Relaxed structures: Pb3SiO

In Pb3SiO, every Si atom was replaced by Ge or Sn. Each began in the structure of Pb3SiO, and the atoms and the lattice relaxed within its symmetry.

Pb3SiO (Pm-3m), unstable to distortion according to a learned potential, relaxed in SCAN+rVV10 (VASP):
{"group": "Pm-3m", "cell": {"a": 4.935}, "sites": [["O", "1b", 0.5, 0.5, 0.5], ["Pb", "3c", 0, 0.5, 0.5], ["Si", "1a", 0, 0, 0]]}

Pb3SiO (Pm-3m), unstable to distortion according to a learned potential, relaxed in LAK (VASP):
{"group": "Pm-3m", "cell": {"a": 5.076}, "sites": [["O", "1b", 0.5, 0.5, 0.5], ["Pb", "3c", 0, 0.5, 0.5], ["Si", "1a", 0, 0, 0]]}

Pb3GeO (Pm-3m), unstable to distortion according to a learned potential, relaxed in PBEsol (VASP):
{"group": "Pm-3m", "cell": {"a": 4.932}, "sites": [["Ge", "1a", 0, 0, 0], ["O", "1b", 0.5, 0.5, 0.5], ["Pb", "3c", 0, 0.5, 0.5]]}

Pb3GeO (Pm-3m), unstable to distortion according to a learned potential, relaxed in SCAN+rVV10 (VASP):
{"group": "Pm-3m", "cell": {"a": 4.941}, "sites": [["Ge", "1a", 0, 0, 0], ["O", "1b", 0.5, 0.5, 0.5], ["Pb", "3c", 0, 0.5, 0.5]]}

Pb3GeO (Pm-3m), unstable to distortion according to a learned potential, relaxed in LAK (VASP):
{"group": "Pm-3m", "cell": {"a": 5.105}, "sites": [["Ge", "1a", 0, 0, 0], ["O", "1b", 0.5, 0.5, 0.5], ["Pb", "3c", 0, 0.5, 0.5]]}

Pb3SnO (Pm-3m), unstable to distortion according to a learned potential, relaxed in SCAN+rVV10 (VASP):
{"group": "Pm-3m", "cell": {"a": 5.011}, "sites": [["O", "1b", 0.5, 0.5, 0.5], ["Pb", "3c", 0, 0.5, 0.5], ["Sn", "1a", 0, 0, 0]]}

Pb3SnO (Pm-3m), unstable to distortion according to a learned potential, relaxed in LAK (VASP):
{"group": "Pm-3m", "cell": {"a": 5.188}, "sites": [["O", "1b", 0.5, 0.5, 0.5], ["Pb", "3c", 0, 0.5, 0.5], ["Sn", "1a", 0, 0, 0]]}

Pb3GeO (Pm-3m), held on the lattice of Pb3SiO, relaxed in r2SCAN (VASP):
{"group": "Pm-3m", "cell": {"a": 4.964}, "sites": [["Ge", "1a", 0, 0, 0], ["O", "1b", 0.5, 0.5, 0.5], ["Pb", "3c", 0, 0.5, 0.5]]}

Pb3GeO (Pm-3m), held on the lattice of Pb3SiO, relaxed in PBEsol (VASP):
{"group": "Pm-3m", "cell": {"a": 4.914}, "sites": [["Ge", "1a", 0, 0, 0], ["O", "1b", 0.5, 0.5, 0.5], ["Pb", "3c", 0, 0.5, 0.5]]}

Pb3GeO (Pm-3m), held on the lattice of Pb3SiO, relaxed in SCAN+rVV10 (VASP):
{"group": "Pm-3m", "cell": {"a": 4.935}, "sites": [["Ge", "1a", 0, 0, 0], ["O", "1b", 0.5, 0.5, 0.5], ["Pb", "3c", 0, 0.5, 0.5]]}

Pb3GeO (Pm-3m), held on the lattice of Pb3SiO, relaxed in LAK (VASP):
{"group": "Pm-3m", "cell": {"a": 5.076}, "sites": [["Ge", "1a", 0, 0, 0], ["O", "1b", 0.5, 0.5, 0.5], ["Pb", "3c", 0, 0.5, 0.5]]}
